Computed properties of Hf3SnSe8 (R-3m)

Hf3SnSe8 was modelled from ZrSe2 (R-3m) by replacing 75% of the Zr by Hf in an ordered pattern, then replacing Zr by Sn.

How was it computed?
The geometry is from r2SCAN+D3(BJ) (VASP, 450 eV cutoff) under symmetry constraints. Single-point runs followed with the hybrid HSE06+D3(BJ) (VASP). Values from rev-vdW-DF2 (VASP) follow a separate relaxation.

Computing times, on virtual CPUs of a shared Intel Xeon server
Method | k-points | One run
r2SCAN+D3(BJ) (VASP) | 5×5×5 | 2.7 min on 2 CPUs
rev-vdW-DF2 (VASP) | 5×5×5 | 2.1 min on 2 CPUs
HSE06+D3(BJ) (VASP) | 6×6×6 | 39 min on 16 CPUs
One run is the wall time to compute the 12-atom cell from scratch, at fixed geometry with those k-points, plus any analysis of its bands, orbitals and charges, which differs between methods. HSE06+D3(BJ) (VASP) takes its exact exchange from every second k-point along each axis.

Optical values are for the mean permittivity over polarisations, from direct transitions, broadened by 0.1 eV or more, and lack excitons, local fields and phonons. They have a k-mesh of their own (8×8×8), which can leave them a few per cent off. Free electrons have Gaussian fillings of 0.2 eV here, and an assumed damping of 0.1 eV. In tests on known metals, the reflectance of orange or red light was typically 5 points off, but up to 30 in coloured ones such as copper and gold. In tests on known crystals, the index and extinction at 193 nm were typically 0.1 off, and at times 0.6. HSE06+D3(BJ) tends to make a metal's bands too wide and its moments too large, so a GGA is often nearer to measurement. The density of states is a broadened average over interpolated bands, and can be 20% or more from the value at the Fermi level itself.

What does the calculation predict?
Property | r2SCAN+D3(BJ) | HSE06+D3(BJ) | rev-vdW-DF2
Formation energy (eV/atom) | −1.237 | n/a | −1.048
Volume per atom (Å³) | 25.98 | n/a | 25.95
Reflectance at 589 nm (%) | 36.4 | n/a | 34.7
Refractive index at 589 nm | 3.45 | n/a | 3.00
Extinction coefficient at 193 nm | 2.00 | n/a | 2.20
Density of states within 0.4 eV of E_F (states/eV per atom) | 0.17 | 0.12 | 0.23

It has no band gap in r2SCAN+D3(BJ), and the states at the Fermi level are mainly Se p. It has none in HSE06+D3(BJ) either.

Where are the atoms?
The crystal is trigonal (R-3m). Its primitive cell in extended XYZ format, in Å:
12
Lattice="7.5534 0 0 3.7767 -6.5414 0 -3.7767 2.1805 -6.3105" pbc="T T T"
Se 7.584 -4.379 -1.564
Se 5.665 -1.055 -1.564
Se 3.746 -4.379 -1.564
Se 1.888 -1.09 -1.544
Se -0.031 0.018 -4.746
Se 1.888 -3.306 -4.746
Se 3.807 0.018 -4.746
Se 5.665 -3.271 -4.767
Hf 0 0 0
Hf 1.888 -3.271 0
Hf 3.777 0 0
Sn 5.665 -3.271 0